V4AgAl11 (P4mm)

The starting structure is that of Ti4ZnAl11 (P4mm), with Ti replaced by V, and Zn replaced by Ag.

Method
VASP relaxed the atoms and the lattice in PBE, with PBE PAW potentials (Al, V_pv, Ag), a 520 eV cutoff, Gaussian smearing of 0.1 eV and 7×7×2 k-points along the computed cell's own vectors. The spins are collinear and spin–orbit coupling is left out, so no moment has an orbital part. An atom's moment is the part within a sphere round it, so the atoms' moments needn't add up to the cell's.

Computing times, on virtual CPUs of a shared Intel Xeon server
Method | k-points | Work | Runs | Total CPU time
PBE (VASP) | 7×7×2 | 1 cell of 16 atoms, relaxed | 5 | 59 min
A total includes any relaxation, mostly from another method's geometry, and further runs for band edges, spin states, other properties or references, whose cells and meshes can differ.

The PBE formation energy is against the pure elements, each relaxed by the same method, and has no fitted corrections. In a test on known compounds, such values lay typically 0.05 eV per atom from measured enthalpies, and over 0.18 in one case of ten. It doesn't show whether the crystal is stable against other compounds.

Structure
The crystal is tetragonal (P4mm). Its 16-atom cell in JSON:
{"lattice_angstrom": [[3.87, 0.0, 0.0], [0.0, 3.87, 0.0], [0.0, 0.0, 16.0432]], "species": ["Al", "Al", "Al", "Al", "Al", "Al", "Al", "Al", "Al", "Al", "Al", "V", "V", "V", "V", "Ag"], "fractional": [[0.5, 0.0, 0.0032], [0.0, 0.5, 0.4996], [0.5, 0.0, 0.4996], [0.0, 0.5, 0.0032], [0.0, 0.5, 0.2463], [0.5, 0.0, 0.7512], [0.5, 0.0, 0.2463], [0.0, 0.5, 0.7512], [0.0, 0.0, 0.6243], [0.0, 0.0, 0.3718], [0.5, 0.5, 0.8761], [0.5, 0.5, 0.3811], [0.0, 0.0, 0.8817], [0.0, 0.0, 0.1205], [0.5, 0.5, 0.6219], [0.5, 0.5, 0.1221]]}

Spin moments in μB, in the same order of atoms:
PBE: 0.00 0.00 0.00 0.00 0.00 0.00 0.00 0.00 0.00 0.00 0.00 0.00 0.00 0.00 0.00 0.00

Results
Property | Method and value
Net spin moment of the 16-atom cell | PBE gives 0.00 μB
Formation energy | PBE gives −0.163 eV/atom
Volume | PBE gives 15.02 Å³ per atom

In PBE the state given has no atom with a moment of 0.1 μB or more, and no gap or one of under 0.1 eV. Its spins started with sizes of 2.5 μB on V. The crystal was first relaxed from a start with parallel spins, and two other patterns of signs were then tried at that geometry. Both ended with much the same moments as the first. An order that wasn't tried may lie lower. The relaxation kept the symmetry of the atoms and their starting spins. Any distortions of under 0.02 Å were then averaged out.